Crystal record: Sc4AsO4 (I4/m)

Sc4AsO4 was derived from Sc4AsS4 (I4/m) by replacing S by O.

Structure relaxed by r2SCAN in the program VASP. Relaxed separately: PBEsol (VASP) and the machine-learned potential MACE-MPA-0.

Computing times, on virtual CPUs of a shared Intel Xeon server
Method | k-points | One run
r2SCAN (VASP) | 7×7×7 | not given
r2SCAN (GPAW) | 7×7×7 | 16 min on 8 CPUs
PBEsol (VASP) | 7×7×7 | not given
MS1 (VASP) | 7×7×7 | not given
MACE-MPA-0 | n/a | under 1 s on 1 CPU
One run is the wall time to compute the 9-atom cell from scratch, at fixed geometry with those k-points, plus any analysis of its bands, orbitals and charges, which differs between methods.

The density of states is a broadened average over interpolated bands, and can be 20% or more from the value at the Fermi level itself.

data_Sc4AsO4
_symmetry_space_group_name_H-M 'I4/m'
_symmetry_Int_Tables_number 87
_cell_length_a 7.493
_cell_length_b 7.493
_cell_length_c 4.347
_cell_angle_alpha 90
_cell_angle_beta 90
_cell_angle_gamma 90
loop_
_atom_site_label
_atom_site_fract_x
_atom_site_fract_y
_atom_site_fract_z
O1 0.3817 0.1542 0
Sc1 0.1362 0.3262 0
As1 0 0 0

At 0 K, MACE-MPA-0 finds no imaginary vibration in a supercell of 72 atoms.

Property | Method and value
Formation energy (eV/atom) | r2SCAN gives −3.040, PBEsol gives −2.867, MACE-MPA-0 gives −2.909
Volume per atom (Å³) | r2SCAN gives 13.56, PBEsol gives 13.23, MACE-MPA-0 gives 13.50
Bulk modulus (GPa) | MACE-MPA-0 gives 131
Density of states at E_F (states/eV per atom) | r2SCAN gives 0.26, PBEsol gives 0.24

It has no band gap in r2SCAN, and the states at the Fermi level are mainly Sc d.